Relaxed structures: Ga3P2Sb

Biaxial strain was applied to Ga3P2Sb in the (0001) plane. Positive strain is tensile. Indices refer to the conventional cell of the ordered crystal (P3m1). On the cubic axes of the simpler crystal in which P and Sb aren't told apart, (0001) is of the type {111}. The atoms and the rest of the lattice relaxed, so that the only stress is the imposed one.

Ga3P2Sb (P3m1), -1% biaxial strain in the (0001) plane, relaxed in r2SCAN (VASP):
{"group": "P3m1", "cell": {"a": 3.973, "c": 9.914}, "sites": [["Ga", "1a", 0, 0, 0.0226], ["Ga", "1b", "1/3", "2/3", 0.6477], ["Ga", "1c", "2/3", "1/3", 0.3338], ["P", "1a", 0, 0, 0.259], ["P", "1c", "2/3", "1/3", 0.5727], ["Sb", "1b", "1/3", "2/3", 0.9141]]}

Ga3P2Sb (P3m1), -1% biaxial strain in the (0001) plane, relaxed in PBEsol (VASP):
{"group": "P3m1", "cell": {"a": 3.961, "c": 9.892}, "sites": [["Ga", "1a", 0, 0, 0.0232], ["Ga", "1b", "1/3", "2/3", 0.6471], ["Ga", "1c", "2/3", "1/3", 0.3338], ["P", "1a", 0, 0, 0.2595], ["P", "1c", "2/3", "1/3", 0.5729], ["Sb", "1b", "1/3", "2/3", 0.9134]]}

Ga3P2Sb (P3m1), -2% biaxial strain in the (0001) plane, relaxed in r2SCAN (VASP):
{"group": "P3m1", "cell": {"a": 3.932, "c": 9.958}, "sites": [["Ga", "1a", 0, 0, 0.0235], ["Ga", "1b", "1/3", "2/3", 0.6481], ["Ga", "1c", "2/3", "1/3", 0.3344], ["P", "1a", 0, 0, 0.2586], ["P", "1c", "2/3", "1/3", 0.5722], ["Sb", "1b", "1/3", "2/3", 0.9131]]}

Ga3P2Sb (P3m1), -2% biaxial strain in the (0001) plane, relaxed in PBEsol (VASP):
{"group": "P3m1", "cell": {"a": 3.921, "c": 9.943}, "sites": [["Ga", "1a", 0, 0, 0.0243], ["Ga", "1b", "1/3", "2/3", 0.6476], ["Ga", "1c", "2/3", "1/3", 0.3345], ["P", "1a", 0, 0, 0.259], ["P", "1c", "2/3", "1/3", 0.5722], ["Sb", "1b", "1/3", "2/3", 0.9123]]}

Ga3P2Sb (P3m1), -3% biaxial strain in the (0001) plane, relaxed in r2SCAN (VASP):
{"group": "P3m1", "cell": {"a": 3.892, "c": 10.003}, "sites": [["Ga", "1a", 0, 0, 0.0244], ["Ga", "1b", "1/3", "2/3", 0.6486], ["Ga", "1c", "2/3", "1/3", 0.3351], ["P", "1a", 0, 0, 0.2581], ["P", "1c", "2/3", "1/3", 0.5717], ["Sb", "1b", "1/3", "2/3", 0.9121]]}

Ga3P2Sb (P3m1), -3% biaxial strain in the (0001) plane, relaxed in PBEsol (VASP):
{"group": "P3m1", "cell": {"a": 3.881, "c": 10.006}, "sites": [["Ga", "1a", 0, 0, 0.0257], ["Ga", "1b", "1/3", "2/3", 0.6479], ["Ga", "1c", "2/3", "1/3", 0.3354], ["P", "1a", 0, 0, 0.2586], ["P", "1c", "2/3", "1/3", 0.5714], ["Sb", "1b", "1/3", "2/3", 0.911]]}

Ga3P2Sb (P3m1), -3% biaxial strain in the (0001) plane, other dimensions held, relaxed in r2SCAN (VASP):
{"group": "P3m1", "cell": {"a": 3.892, "c": 9.872}, "sites": [["Ga", "1a", 0, 0, 0.024], ["Ga", "1b", "1/3", "2/3", 0.6481], ["Ga", "1c", "2/3", "1/3", 0.3345], ["P", "1a", 0, 0, 0.2589], ["P", "1c", "2/3", "1/3", 0.5723], ["Sb", "1b", "1/3", "2/3", 0.9124]]}

Ga3P2Sb (P3m1), -3% biaxial strain in the (0001) plane, other dimensions held, relaxed in PBEsol (VASP):
{"group": "P3m1", "cell": {"a": 3.881, "c": 9.845}, "sites": [["Ga", "1a", 0, 0, 0.0248], ["Ga", "1b", "1/3", "2/3", 0.6474], ["Ga", "1c", "2/3", "1/3", 0.3346], ["P", "1a", 0, 0, 0.2594], ["P", "1c", "2/3", "1/3", 0.5723], ["Sb", "1b", "1/3", "2/3", 0.9115]]}
